Hf2Zr2Ti3N7 (R3m)

The starting structure is that of ZrN (Fm-3m), with 3/7 of the Zr replaced by Ti and 2/7 of the Zr replaced by Hf in one ordered arrangement.

Method
We optimised the atoms and lattice with plane-wave LDA in VASP, keeping the symmetry. For comparison we relaxed it with the machine-learned potential PET-OMAD-S.

Computing times, on virtual CPUs of a shared server
Method | k-points | One run
LDA (VASP) | 11×11×11 | 3.6 min on 12 CPUs
r2SCAN+rVV10 (VASP) | 11×11×11 | 12 min on 16 CPUs
PET-OMAD-S | n/a | under 1 s on 1 CPU
One run is the wall time to compute the 14-atom cell from scratch, at fixed geometry with those k-points, plus any analysis of its bands, orbitals and charges, which differs between methods.

The density of states is a broadened average over interpolated bands, and can be 20% or more from the value at the Fermi level itself. The k-mesh alone can make changes of about 3% in the density of states, so its trend here is hardly resolved.

Structure
The crystal is trigonal (R3m). Its primitive cell in extended XYZ format, in Å:
14
Lattice="1.5476 -2.6805 0 1.5476 2.6805 0 -1.5476 0.8935 17.5928" pbc="T T T"
N 0 0 0.221
N 0 0 15.12
N 0 1.787 12.425
N 1.548 0.894 10.083
N 0 0 7.488
N 1.548 -0.894 4.894
N 1.548 0.894 2.546
Ti 0 0 11.28
Ti 0 0 3.696
Ti 1.548 -0.894 1.384
Zr 0 1.787 16.467
Zr 1.548 0.894 13.769
Hf 0 1.787 8.811
Hf 1.548 0.894 6.169

Properties
Property | LDA | PET-OMAD-S
Formation energy (eV/atom) | −2.157 | −1.927
Volume per atom (Å³) | 10.43 | 10.61
Bulk modulus (GPa) | n/a | 249
Density of states within 0.4 eV of E_F (states/eV per atom) | 0.35 | n/a

It has no band gap in LDA.

Stability
At 0 K, PET-OMAD-S finds no imaginary vibration in a supercell of 56 atoms.